TiPt2SeTe5 (P3m1)

This crystal was built from HfPt2SeTe5 (P3m1; itself made from PtTe2 by substitution) by replacing Hf by Ti.

PBE+D3(BJ): plane-wave DFT (VASP), gave the structure
LDA: plane-wave DFT (Quantum ESPRESSO), at the PBE+D3(BJ) geometry

Computing times, on virtual CPUs of a shared server
Method | k-points | One run
PBE+D3(BJ) (VASP) | 10×10×2 | not given
LDA (Quantum ESPRESSO) | 10×10×2 | 13 min on 2 CPUs
HSE06 (VASP) | 5×5×1 | not given
One run is the wall time to compute the 9-atom cell from scratch, at fixed geometry with those k-points, plus any analysis of its bands, orbitals and charges, which differs between methods.

The density of states is a broadened average over interpolated bands, and can be 20% or more from the value at the Fermi level itself. The spins were started parallel, and another order may lie lower.

The crystal is trigonal, P3m1 (No. 156), with a = 3.948 Å, c = 16.194 Å. Its sites are Se 1a (0, 0, 0.4235); Te 1a (0, 0, 0.7563), 1c (2/3, 1/3, 0.9078), 1c (2/3, 1/3, 0.5830), 1a (0, 0, 0.0812), 1c (2/3, 1/3, 0.2402); Ti 1b (1/3, 2/3, 0.3435); Pt 1b (1/3, 2/3, 0.9938), 1b (1/3, 2/3, 0.6708).

Formation energy (eV/atom): PBE+D3(BJ) gives −0.520
Spin moment per atom (μB): PBE+D3(BJ) gives 0.05, LDA gives 0.00
Volume per atom (Å³): PBE+D3(BJ) gives 24.28
Density of states at E_F (states/eV per atom): PBE+D3(BJ) gives 0.42, LDA gives 0.50

It has no band gap in PBE+D3(BJ), and the states at the Fermi level are mainly Ti d and Te p.